Relaxed structures: Ag2InSn

Biaxial strain was applied to Ag2InSn in the (010) plane. Positive strain is tensile. Indices refer to the conventional cell of the ordered crystal (Cmmm). On the tetragonal axes of the simpler crystal in which In and Sn aren't told apart, (010) is of the type {001}. The atoms and the rest of the lattice relaxed, so that the only stress is the imposed one.

Ag2InSn (Cmmm), unstable to distortion according to a learned potential, relaxed in PBE (Quantum ESPRESSO):
{"group": "Cmmm", "cell": {"a": 6.26, "b": 8.633, "c": 3.191}, "sites": [["Ag", "4f", 0.25, 0.25, 0.5], ["In", "2a", 0, 0, 0], ["Sn", "2b", 0, 0.5, 0]]}

Ag2InSn (Cmmm), unstable to distortion according to a learned potential, relaxed in PW91 (VASP):
{"group": "Cmmm", "cell": {"a": 6.286, "b": 8.677, "c": 3.21}, "sites": [["Ag", "4f", 0.25, 0.25, 0.5], ["In", "2a", 0, 0, 0], ["Sn", "2b", 0, 0.5, 0]]}

Ag2InSn (Cmmm), -2% biaxial strain in the (010) plane, relaxed in r2SCAN (VASP):
{"group": "Cmmm", "cell": {"a": 6.057, "b": 8.827, "c": 3.092}, "sites": [["Ag", "4f", 0.25, 0.25, 0.5], ["In", "2a", 0, 0, 0], ["Sn", "2b", 0, 0.5, 0]]}

Ag2InSn (Cmmm), -2% biaxial strain in the (010) plane, relaxed in PBE (Quantum ESPRESSO):
{"group": "Cmmm", "cell": {"a": 6.133, "b": 8.79, "c": 3.128}, "sites": [["Ag", "4f", 0.25, 0.25, 0.5], ["In", "2a", 0, 0, 0], ["Sn", "2b", 0, 0.5, 0]]}

Ag2InSn (Cmmm), -1% biaxial strain in the (010) plane, relaxed in r2SCAN (VASP):
{"group": "Cmmm", "cell": {"a": 6.118, "b": 8.738, "c": 3.123}, "sites": [["Ag", "4f", 0.25, 0.25, 0.5], ["In", "2a", 0, 0, 0], ["Sn", "2b", 0, 0.5, 0]]}

Ag2InSn (Cmmm), -1% biaxial strain in the (010) plane, relaxed in PBE (Quantum ESPRESSO):
{"group": "Cmmm", "cell": {"a": 6.195, "b": 8.713, "c": 3.16}, "sites": [["Ag", "4f", 0.25, 0.25, 0.5], ["In", "2a", 0, 0, 0], ["Sn", "2b", 0, 0.5, 0]]}

Ag2InSn (Cmmm), +1% biaxial strain in the (010) plane, relaxed in r2SCAN (VASP):
{"group": "Cmmm", "cell": {"a": 6.242, "b": 8.586, "c": 3.186}, "sites": [["Ag", "4f", 0.25, 0.25, 0.5], ["In", "2a", 0, 0, 0], ["Sn", "2b", 0, 0.5, 0]]}

Ag2InSn (Cmmm), +1% biaxial strain in the (010) plane, relaxed in PBE (Quantum ESPRESSO):
{"group": "Cmmm", "cell": {"a": 6.321, "b": 8.545, "c": 3.224}, "sites": [["Ag", "4f", 0.25, 0.25, 0.5], ["In", "2a", 0, 0, 0], ["Sn", "2b", 0, 0.5, 0]]}

Ag2InSn (Cmmm), +2% biaxial strain in the (010) plane, relaxed in r2SCAN (VASP):
{"group": "Cmmm", "cell": {"a": 6.304, "b": 8.502, "c": 3.218}, "sites": [["Ag", "4f", 0.25, 0.25, 0.5], ["In", "2a", 0, 0, 0], ["Sn", "2b", 0, 0.5, 0]]}

Ag2InSn (Cmmm), +2% biaxial strain in the (010) plane, relaxed in PBE (Quantum ESPRESSO):
{"group": "Cmmm", "cell": {"a": 6.383, "b": 8.44, "c": 3.255}, "sites": [["Ag", "4f", 0.25, 0.25, 0.5], ["In", "2a", 0, 0, 0], ["Sn", "2b", 0, 0.5, 0]]}

Ag2InSn (Cmmm), +2% biaxial strain in the (010) plane, relaxed in PW91 (VASP):
{"group": "Cmmm", "cell": {"a": 6.411, "b": 8.48, "c": 3.275}, "sites": [["Ag", "4f", 0.25, 0.25, 0.5], ["In", "2a", 0, 0, 0], ["Sn", "2b", 0, 0.5, 0]]}

Ag2InSn (Cmmm), +2% biaxial strain in the (010) plane, other dimensions held, relaxed in r2SCAN (VASP):
{"group": "Cmmm", "cell": {"a": 6.304, "b": 8.664, "c": 3.218}, "sites": [["Ag", "4f", 0.25, 0.25, 0.5], ["In", "2a", 0, 0, 0], ["Sn", "2b", 0, 0.5, 0]]}

Ag2InSn (Cmmm), +2% biaxial strain in the (010) plane, other dimensions held, relaxed in PBE (Quantum ESPRESSO):
{"group": "Cmmm", "cell": {"a": 6.383, "b": 8.634, "c": 3.255}, "sites": [["Ag", "4f", 0.25, 0.25, 0.5], ["In", "2a", 0, 0, 0], ["Sn", "2b", 0, 0.5, 0]]}
